Sr2FeAuO6 (R-3)

The starting structure is a calculated one from the Alexandria database (agm002298959).

Method
We optimised the atoms and lattice with plane-wave r2SCAN, keeping the symmetry. We then ran the hybrid HSE06 on the result. For comparison we relaxed it with PBEsol.

Computing times, on virtual CPUs of a shared Intel Xeon server
Method | k-points | One run
r2SCAN | 7×7×7 | 1.8 min on 4 CPUs
PBEsol | 7×7×7 | 63 s on 4 CPUs
HSE06 | 7×7×7 | 2.2 min on 12 CPUs
HSEsol | 4×4×4 | 3 min on 2 CPUs
PBEsol+DMFT (w2dynamics) | 8×8×8 | not given
One run is the wall time to compute the 10-atom cell from scratch, at fixed geometry with those k-points, plus any analysis of its bands, orbitals and charges, which differs between methods. DMFT's k-points and times are for primitive cells, which can have fewer atoms, and one run covers its bands and all the iterations of its loop.

Bulk Sr2FeAuO6 was computed with parallel spins. At its relaxed geometry under PBEsol, the lower of two antiparallel starts ends about 60 meV per magnetic atom lower, so the moment, gap and stability given are not the ground state's. That test may not hold for r2SCAN, which finds much larger moments.

Properties
Property | Method and value
Band gap (eV) | r2SCAN gives 0.05, HSE06 gives 1.33, PBEsol gives 0.00
Formation energy (eV/atom) | r2SCAN gives −1.770
Spin moment per atom (μB) | r2SCAN gives 0.50, HSE06 gives 0.50, PBEsol gives 0.36
Volume per atom (Å³) | r2SCAN gives 12.30

The r2SCAN gap is so narrow that the bands may be crossed or inverted. Dynamical mean-field theory (PBEsol+DMFT in w2dynamics; U = 7.2 eV and J = 0.82 eV on Fe d; a static U of 8 eV on O p) describes the paramagnet at 600 K. Such results depend on U and J, and a gap is typically 0.6 eV off. The paramagnet is an insulator, whose states are 34% Fe d just below the gap and 13% just above. It has a gap of about 1.0 eV and unscreened d moments of up to 4.4 μB.

Stability
At 0 K, PBEsol finds it unstable in this magnetic order.

Structure
The crystal is trigonal (R-3). Its primitive cell in JSON:
{"lattice_angstrom": [[2.8129, 1.624, 4.488], [-2.8129, 1.624, 4.488], [0.0, -3.2481, 4.488]], "species": ["O", "O", "O", "O", "O", "O", "Fe", "Sr", "Sr", "Au"], "fractional": [[0.7525, 0.1937, 0.3007], [0.2475, 0.8063, 0.6993], [0.3007, 0.7525, 0.1937], [0.6993, 0.2475, 0.8063], [0.1937, 0.3007, 0.7525], [0.8063, 0.6993, 0.2475], [0.0, 0.0, 0.0], [0.2499, 0.2499, 0.2499], [0.7501, 0.7501, 0.7501], [0.5, 0.5, 0.5]]}